Crystal record: Rh4Ni3 (Cm)

The starting structure is a calculated one from the Alexandria database (agm005533985).

Method
Structure relaxed by r2SCAN in the program VASP. Also run on that structure: optPBE-vdW (VASP). Relaxed separately: PBEsol (VASP) and the machine-learned potential SevenNet-0.

Computing times, on virtual CPUs of a shared Intel Xeon server
Method | k-points | One run
r2SCAN (VASP) | 11×11×6 | not given
PBEsol (VASP) | 11×11×6 | not given
optPBE-vdW (VASP) | 11×11×6 | not given
SevenNet-0 | n/a | under 1 s on 1 CPU
PBEsol+DMFT (w2dynamics) | 10×10×6 | 27 min on 16 CPUs
One run is the wall time to compute the 7-atom cell from scratch, at fixed geometry with those k-points, plus any analysis of its bands, orbitals and charges, which differs between methods. DMFT's k-points and times are for primitive cells, which can have fewer atoms, and one run covers its bands and all the iterations of its loop.

r2SCAN tends to overstate a metal's moments. optPBE-vdW is a nonlocal van der Waals functional whose exchange was fitted to molecular dimers. The density of states is a broadened average over interpolated bands, and can be 20% or more from the value at the Fermi level itself. The spins were started parallel, and another order may lie lower.

Structure
The crystal is monoclinic (Cm). Its primitive cell in extended XYZ format, in Å:
7
Lattice="4.156 -1.8377 0.0005 4.156 1.8377 0.0005 -0.8008 0 5.7762" pbc="T T T"
Ni -0.8 0 5.774
Ni 6.685 0 3.375
Ni 4.168 0 4.212
Rh 5.823 0 0.873
Rh 3.348 0 1.724
Rh 1.704 0 4.967
Rh 0.83 0 2.559

Stability
At 0 K, SevenNet-0 finds no imaginary vibration in a supercell of 56 atoms. In r2SCAN it is unstable against its elements.

Properties
Property | Method and value
Formation energy (eV/atom) | r2SCAN gives 0.028, PBEsol gives 0.044, SevenNet-0 gives 0.051
Spin moment per atom (μB) | r2SCAN gives 0.63, PBEsol gives 0.31, optPBE-vdW gives 0.35
Volume per atom (Å³) | r2SCAN gives 12.60, PBEsol gives 12.29, SevenNet-0 gives 13.01
Bulk modulus (GPa) | SevenNet-0 gives 250
Density of states at E_F (states/eV per atom) | r2SCAN gives 1.21, PBEsol gives 1.60, optPBE-vdW gives 1.62

It has no band gap in r2SCAN, and the states at the Fermi level are mainly Rh d and Ni d. Dynamical mean-field theory (PBEsol+DMFT in w2dynamics; U = 8.5 eV and J = 0.93 eV on Ni d; U = 4.5 eV and J = 0.67 eV on Rh d) describes the paramagnet at 600 K. Such results depend on U and J. The paramagnet is a Fermi liquid. It has a mass enhancement of 1.6 and no large unscreened d moment.